Relaxed structures: MgPd2Ga

In MgPd2Ga, one Ga atom in 8 was replaced by Al, Ge or Sn. All runs used one cell of 32 atoms, in which the atoms and the lattice relaxed.

Al substituting for Ga in MgPd2Ga (P63/mmc), 1 in 8, relaxed in r2SCAN (VASP):
{"group": "P-3m1", "cell": {"a": 8.51, "c": 8.439}, "sites": [["Al", "1a", 0, 0, 0], ["Ga", "1b", 0, 0, 0.5], ["Ga", "3e", 0, 0.5, 0], ["Ga", "3f", 0, 0.5, 0.5], ["Mg", "2d", "1/3", "2/3", 0.749], ["Mg", "6i", 0.1661, 0.3322, 0.2496], ["Pd", "2d", "1/3", "2/3", 0.0822], ["Pd", "2d", "1/3", "2/3", 0.4166], ["Pd", "6i", 0.166, 0.3321, 0.9174], ["Pd", "6i", 0.1668, 0.3336, 0.5824]]}

Al substituting for Ga in MgPd2Ga (P63/mmc), 1 in 8, relaxed in PBEsol (VASP):
{"group": "P-3m1", "cell": {"a": 8.483, "c": 8.376}, "sites": [["Al", "1a", 0, 0, 0], ["Ga", "1b", 0, 0, 0.5], ["Ga", "3e", 0, 0.5, 0], ["Ga", "3f", 0, 0.5, 0.5], ["Mg", "2d", "1/3", "2/3", 0.7493], ["Mg", "6i", 0.1664, 0.3327, 0.2498], ["Pd", "2d", "1/3", "2/3", 0.0821], ["Pd", "2d", "1/3", "2/3", 0.4172], ["Pd", "6i", 0.1662, 0.3323, 0.9177], ["Pd", "6i", 0.1668, 0.3335, 0.5822]]}

Ge substituting for Ga in MgPd2Ga (P63/mmc), 1 in 8, relaxed in r2SCAN (VASP):
{"group": "P-3m1", "cell": {"a": 8.531, "c": 8.399}, "sites": [["Ga", "1b", 0, 0, 0.5], ["Ga", "3e", 0, 0.5, 0], ["Ga", "3f", 0, 0.5, 0.5], ["Ge", "1a", 0, 0, 0], ["Mg", "2d", "1/3", "2/3", 0.25], ["Mg", "6i", 0.1677, 0.3354, 0.7495], ["Pd", "2d", "1/3", "2/3", 0.5833], ["Pd", "2d", "1/3", "2/3", 0.9205], ["Pd", "6i", 0.1654, 0.3309, 0.0831], ["Pd", "6i", 0.1668, 0.3335, 0.418]]}

Ge substituting for Ga in MgPd2Ga (P63/mmc), 1 in 8, relaxed in PBEsol (VASP):
{"group": "P-3m1", "cell": {"a": 8.498, "c": 8.347}, "sites": [["Ga", "1b", 0, 0, 0.5], ["Ga", "3e", 0, 0.5, 0], ["Ga", "3f", 0, 0.5, 0.5], ["Ge", "1a", 0, 0, 0], ["Mg", "2d", "1/3", "2/3", 0.25], ["Mg", "6i", 0.1677, 0.3353, 0.7494], ["Pd", "2d", "1/3", "2/3", 0.5828], ["Pd", "2d", "1/3", "2/3", 0.9202], ["Pd", "6i", 0.1655, 0.331, 0.0828], ["Pd", "6i", 0.1667, 0.3335, 0.418]]}

Sn substituting for Ga in MgPd2Ga (P63/mmc), 1 in 8, relaxed in r2SCAN (VASP):
{"group": "P-3m1", "cell": {"a": 8.602, "c": 8.373}, "sites": [["Ga", "1b", 0, 0, 0.5], ["Ga", "3e", 0, 0.5, 0], ["Ga", "3f", 0, 0.5, 0.5], ["Mg", "2d", "1/3", "2/3", 0.2523], ["Mg", "6i", 0.1689, 0.3379, 0.7493], ["Pd", "2d", "1/3", "2/3", 0.5804], ["Pd", "2d", "1/3", "2/3", 0.9171], ["Pd", "6i", 0.1665, 0.333, 0.4196], ["Pd", "6i", 0.1709, 0.3419, 0.0844], ["Sn", "1a", 0, 0, 0]]}

Sn substituting for Ga in MgPd2Ga (P63/mmc), 1 in 8, relaxed in PBEsol (VASP):
{"group": "P-3m1", "cell": {"a": 8.566, "c": 8.322}, "sites": [["Ga", "1b", 0, 0, 0.5], ["Ga", "3e", 0, 0.5, 0], ["Ga", "3f", 0, 0.5, 0.5], ["Mg", "2d", "1/3", "2/3", 0.2523], ["Mg", "6i", 0.1688, 0.3377, 0.7493], ["Pd", "2d", "1/3", "2/3", 0.5805], ["Pd", "2d", "1/3", "2/3", 0.9174], ["Pd", "6i", 0.1665, 0.3329, 0.4196], ["Pd", "6i", 0.1708, 0.3416, 0.0843], ["Sn", "1a", 0, 0, 0]]}
